Relaxed structures: ZrB2

In ZrB2, one Zr atom in 18 was replaced by Sc or Mo. All runs used one cell of 54 atoms, in which the atoms and the lattice relaxed.

ZrB2 (P-3m1), relaxed in r2SCAN (our DFT code):
{"group": "P-3m1", "cell": {"a": 3.167, "c": 3.552}, "sites": [["B", "2d", "1/3", "2/3", 0.5002], ["Zr", "1a", 0, 0, 0]]}

ZrB2 (P-3m1), relaxed in PBEsol (our DFT code):
{"group": "P-3m1", "cell": {"a": 3.154, "c": 3.508}, "sites": [["B", "2d", "1/3", "2/3", 0.5002], ["Zr", "1a", 0, 0, 0]]}

ZrB2 (P-3m1), relaxed in SOGGA (VASP):
{"group": "P-3m1", "cell": {"a": 3.154, "c": 3.494}, "sites": [["B", "2d", "1/3", "2/3", 0.5002], ["Zr", "1a", 0, 0, 0]]}

ZrB2 (P-3m1), relaxed in r2SCAN+D3(BJ)-ATM (our DFT code):
{"group": "P-3m1", "cell": {"a": 3.16, "c": 3.541}, "sites": [["B", "2d", "1/3", "2/3", 0.5002], ["Zr", "1a", 0, 0, 0]]}

Sc substituting for Zr in ZrB2 (P-3m1), 1 in 18, relaxed in r2SCAN (our DFT code):
{"group": "R-3m", "cell": {"a": 9.498, "c": 21.291}, "sites": [["B", "18h", 0.1106, 0.2213, 0.0828], ["B", "18h", 0.1107, 0.2213, 0.9171], ["B", "18h", 0.1108, 0.5554, 0.4167], ["B", "18h", 0.1108, 0.5554, 0.2499], ["B", "18h", 0.1111, 0.5555, 0.9166], ["B", "18h", 0.1111, 0.5555, 0.0833], ["Sc", "3a", 0, 0, 0], ["Zr", "3b", 0, 0, 0.5], ["Zr", "6c", 0, 0, 0.1669], ["Zr", "6c", 0, 0, 0.3333], ["Zr", "18f", 0, 0.3329, 0], ["Zr", "18g", 0, 0.3335, 0.5]]}

Sc substituting for Zr in ZrB2 (P-3m1), 1 in 18, relaxed in PBEsol (our DFT code):
{"group": "R-3m", "cell": {"a": 9.46, "c": 21.026}, "sites": [["B", "18h", 0.1107, 0.2213, 0.0829], ["B", "18h", 0.1107, 0.2213, 0.9171], ["B", "18h", 0.1107, 0.5554, 0.4167], ["B", "18h", 0.1108, 0.5554, 0.2499], ["B", "18h", 0.1111, 0.5555, 0.9166], ["B", "18h", 0.1111, 0.5555, 0.0833], ["Sc", "3a", 0, 0, 0], ["Zr", "3b", 0, 0, 0.5], ["Zr", "6c", 0, 0, 0.1668], ["Zr", "6c", 0, 0, 0.3333], ["Zr", "18f", 0, 0.3329, 0], ["Zr", "18g", 0, 0.3335, 0.5]]}

Sc substituting for Zr in ZrB2 (P-3m1), 1 in 18, relaxed in SOGGA (VASP):
{"group": "R-3m", "cell": {"a": 9.458, "c": 20.947}, "sites": [["B", "18h", 0.1107, 0.2214, 0.0829], ["B", "18h", 0.1107, 0.2214, 0.917], ["B", "18h", 0.1107, 0.5554, 0.4167], ["B", "18h", 0.1108, 0.5554, 0.2499], ["B", "18h", 0.1111, 0.5555, 0.9166], ["B", "18h", 0.1111, 0.5555, 0.0833], ["Sc", "3a", 0, 0, 0], ["Zr", "3b", 0, 0, 0.5], ["Zr", "6c", 0, 0, 0.1668], ["Zr", "6c", 0, 0, 0.3333], ["Zr", "18f", 0, 0.3329, 0], ["Zr", "18g", 0, 0.3335, 0.5]]}

Sc substituting for Zr in ZrB2 (P-3m1), 1 in 18, relaxed in r2SCAN+D3(BJ)-ATM (our DFT code):
{"group": "R-3m", "cell": {"a": 9.476, "c": 21.226}, "sites": [["B", "18h", 0.1106, 0.2213, 0.0828], ["B", "18h", 0.1106, 0.2213, 0.9171], ["B", "18h", 0.1107, 0.5554, 0.4166], ["B", "18h", 0.1108, 0.5554, 0.2499], ["B", "18h", 0.1111, 0.5555, 0.9166], ["B", "18h", 0.1111, 0.5555, 0.0833], ["Sc", "3a", 0, 0, 0], ["Zr", "3b", 0, 0, 0.5], ["Zr", "6c", 0, 0, 0.1668], ["Zr", "6c", 0, 0, 0.3333], ["Zr", "18f", 0, 0.3329, 0], ["Zr", "18g", 0, 0.3335, 0.5]]}

Mo substituting for Zr in ZrB2 (P-3m1), 1 in 18, relaxed in r2SCAN (our DFT code):
{"group": "R-3m", "cell": {"a": 9.474, "c": 21.23}, "sites": [["B", "18h", 0.1099, 0.2199, 0.9174], ["B", "18h", 0.11, 0.22, 0.0831], ["B", "18h", 0.1105, 0.5552, 0.2504], ["B", "18h", 0.1106, 0.5553, 0.4164], ["B", "18h", 0.1107, 0.5554, 0.0829], ["B", "18h", 0.1108, 0.5554, 0.9173], ["Mo", "3a", 0, 0, 0], ["Zr", "3b", 0, 0, 0.5], ["Zr", "6c", 0, 0, 0.1671], ["Zr", "6c", 0, 0, 0.3335], ["Zr", "18f", 0, 0.3314, 0], ["Zr", "18g", 0, 0.3336, 0.5]]}

Mo substituting for Zr in ZrB2 (P-3m1), 1 in 18, relaxed in PBEsol (our DFT code):
{"group": "R-3m", "cell": {"a": 9.441, "c": 20.947}, "sites": [["B", "18h", 0.11, 0.2201, 0.9175], ["B", "18h", 0.1101, 0.2202, 0.083], ["B", "18h", 0.1106, 0.5553, 0.2503], ["B", "18h", 0.1107, 0.5553, 0.4164], ["B", "18h", 0.1108, 0.5554, 0.083], ["B", "18h", 0.1109, 0.5554, 0.9172], ["Mo", "3a", 0, 0, 0], ["Zr", "3b", 0, 0, 0.5], ["Zr", "6c", 0, 0, 0.1669], ["Zr", "6c", 0, 0, 0.3335], ["Zr", "18f", 0, 0.3317, 0], ["Zr", "18g", 0, 0.3337, 0.5]]}

Mo substituting for Zr in ZrB2 (P-3m1), 1 in 18, relaxed in SOGGA (VASP):
{"group": "R-3m", "cell": {"a": 9.44, "c": 20.861}, "sites": [["B", "18h", 0.1101, 0.2201, 0.9175], ["B", "18h", 0.1101, 0.2202, 0.0829], ["B", "18h", 0.1106, 0.5553, 0.2503], ["B", "18h", 0.1107, 0.5554, 0.4164], ["B", "18h", 0.1108, 0.5554, 0.083], ["B", "18h", 0.1109, 0.5554, 0.9172], ["Mo", "3a", 0, 0, 0], ["Zr", "3b", 0, 0, 0.5], ["Zr", "6c", 0, 0, 0.1668], ["Zr", "6c", 0, 0, 0.3335], ["Zr", "18f", 0, 0.3318, 0], ["Zr", "18g", 0, 0.3337, 0.5]]}

Mo substituting for Zr in ZrB2 (P-3m1), 1 in 18, relaxed in r2SCAN+D3(BJ)-ATM (our DFT code):
{"group": "R-3m", "cell": {"a": 9.452, "c": 21.165}, "sites": [["B", "18h", 0.1099, 0.2199, 0.9174], ["B", "18h", 0.11, 0.22, 0.0831], ["B", "18h", 0.1105, 0.5552, 0.2504], ["B", "18h", 0.1106, 0.5553, 0.4164], ["B", "18h", 0.1107, 0.5554, 0.0829], ["B", "18h", 0.1108, 0.5554, 0.9172], ["Mo", "3a", 0, 0, 0], ["Zr", "3b", 0, 0, 0.5], ["Zr", "6c", 0, 0, 0.1671], ["Zr", "6c", 0, 0, 0.3335], ["Zr", "18f", 0, 0.3315, 0], ["Zr", "18g", 0, 0.3336, 0.5]]}
